Relaxed structures: SnSe

Biaxial strain was applied to SnSe in the (001) plane. Positive strain is tensile. The atoms and the rest of the lattice relaxed, so that the only stress is the imposed one.

SnSe (Cmcm), unstable to distortion according to a learned potential, relaxed in r2SCAN+rVV10:
{"group": "Cmcm", "cell": {"a": 4.248, "b": 11.802, "c": 4.226}, "sites": [["Se", "4c", 0, 0.3547, 0.25], ["Sn", "4c", 0, 0.1256, 0.25]]}

SnSe (Cmcm), -3% biaxial strain in the (001) plane, relaxed in r2SCAN+rVV10:
{"group": "Cmcm", "cell": {"a": 4.12, "b": 11.439, "c": 4.314}, "sites": [["Se", "4c", 0, 0.3577, 0.25], ["Sn", "4c", 0, 0.1226, 0.25]]}

SnSe (Cmcm), -3% biaxial strain in the (001) plane, relaxed in rVV10:
{"group": "Cmcm", "cell": {"a": 4.195, "b": 11.64, "c": 4.448}, "sites": [["Se", "4c", 0, 0.3619, 0.75], ["Sn", "4c", 0, 0.1254, 0.75]]}

SnSe (Cmcm), -1.5% biaxial strain in the (001) plane, relaxed in r2SCAN+rVV10:
{"group": "Cmcm", "cell": {"a": 4.183, "b": 11.615, "c": 4.267}, "sites": [["Se", "4c", 0, 0.3561, 0.75], ["Sn", "4c", 0, 0.1239, 0.75]]}

SnSe (Cmcm), -1.5% biaxial strain in the (001) plane, relaxed in rVV10:
{"group": "Cmcm", "cell": {"a": 4.26, "b": 11.82, "c": 4.395}, "sites": [["Se", "4c", 0, 0.3601, 0.75], ["Sn", "4c", 0, 0.1265, 0.75]]}

SnSe (Cmcm), +1.5% biaxial strain in the (001) plane, relaxed in r2SCAN+rVV10 (doubtful):
{"group": "Cmcm", "cell": {"a": 4.311, "b": 11.969, "c": 4.189}, "sites": [["Se", "4c", 0, 0.3534, 0.25], ["Sn", "4c", 0, 0.1273, 0.25]]}

SnSe (Cmcm), +1.5% biaxial strain in the (001) plane, relaxed in rVV10:
{"group": "Cmcm", "cell": {"a": 4.39, "b": 12.18, "c": 4.306}, "sites": [["Se", "4c", 0, 0.357, 0.25], ["Sn", "4c", 0, 0.1296, 0.25]]}

SnSe (Cmcm), +3% biaxial strain in the (001) plane, relaxed in r2SCAN+rVV10:
{"group": "Cmcm", "cell": {"a": 4.375, "b": 12.146, "c": 4.157}, "sites": [["Se", "4c", 0, 0.3522, 0.25], ["Sn", "4c", 0, 0.1293, 0.25]]}

SnSe (Cmcm), +3% biaxial strain in the (001) plane, relaxed in rVV10:
{"group": "Cmcm", "cell": {"a": 4.454, "b": 12.36, "c": 4.268}, "sites": [["Se", "4c", 0, 0.3556, 0.25], ["Sn", "4c", 0, 0.1314, 0.25]]}

SnSe (Cmcm), +3% biaxial strain in the (001) plane, other dimensions held, relaxed in r2SCAN+rVV10:
{"group": "Cmcm", "cell": {"a": 4.375, "b": 12.146, "c": 4.226}, "sites": [["Se", "4c", 0, 0.3529, 0.25], ["Sn", "4c", 0, 0.1306, 0.25]]}

SnSe (Cmcm), +3% biaxial strain in the (001) plane, other dimensions held, relaxed in rVV10:
{"group": "Cmcm", "cell": {"a": 4.454, "b": 12.36, "c": 4.348}, "sites": [["Se", "4c", 0, 0.3565, 0.25], ["Sn", "4c", 0, 0.1328, 0.25]]}
